Relaxed structures: MnFe8Pt2Pd

One point defect at a time was put into MnFe8Pt2Pd: Fe-on-Pt antisite (next to 11 Fe and 1 Mn); N interstitial. The perfect cell has 24 atoms. Its lattice was held, and the atoms relaxed.

A neutral Fe-on-Pt antisite (next to 11 Fe and 1 Mn) in MnFe8Pt2Pd (Pm), 24-atom cell, spin-polarized, not the ground state, relaxed in PBEsol:
24
Lattice="3.7983 5.1248 0.0001 -3.7983 5.1248 0.0001 0 -2.5622 7.7046" pbc="T T T"
Fe 0 2.486 0.013
Pd 0 5.057 0.003
Fe -1.89 6.534 1.198
Fe 1.89 6.534 1.198
Fe -1.903 3.927 1.294
Fe 1.903 3.927 1.294
Mn 0 0.201 2.572
Pt 0 2.731 2.582
Mn 0 5.328 2.621
Pt 0 7.854 2.554
Fe -1.908 1.382 3.928
Fe 1.908 1.382 3.928
Fe -1.879 3.944 3.884
Fe 1.879 3.944 3.884
Fe 0 5.017 5.141
Fe 0 7.493 5.111
Pt 0 -0.085 5.162
Fe 0 2.483 5.157
Fe -1.887 3.653 6.328
Fe 1.887 3.653 6.328
Fe -1.939 1.061 6.473
Fe 1.939 1.061 6.473
Fe 0 5.047 7.643
Pd 0 7.638 7.69

A neutral N interstitial in MnFe8Pt2Pd (Pm), 24-atom cell, spin-polarized, not the ground state, relaxed in PBEsol:
25
Lattice="3.7983 5.1248 0.0001 -3.7983 5.1248 0.0001 0 -2.5622 7.7046" pbc="T T T"
Fe 0.058 2.54 0.003
Fe -0.058 7.665 0.003
Fe 1.899 3.74 1.181
Fe 1.899 6.486 1.175
Fe -1.899 3.822 1.271
Fe -1.899 6.33 1.348
N 1.899 5.113 2.521
Mn -0.042 -0.007 2.58
Pt -0.002 2.558 2.562
Mn 0.042 5.118 2.58
Pt 0.002 7.682 2.562
Fe -1.899 3.911 3.803
Fe -1.899 1.346 3.92
Fe 1.899 1.314 3.877
Fe 1.899 3.777 3.943
Fe -0.09 2.593 5.137
Fe 0.09 7.718 5.137
Pt 0.017 0.023 5.166
Pt -0.017 5.148 5.166
Fe 1.899 1.362 6.365
Fe 1.899 3.838 6.411
Fe -1.899 3.856 6.448
Fe -1.899 1.221 6.482
Pd -3.784 2.547 7.693
Pd -0.014 2.547 7.693
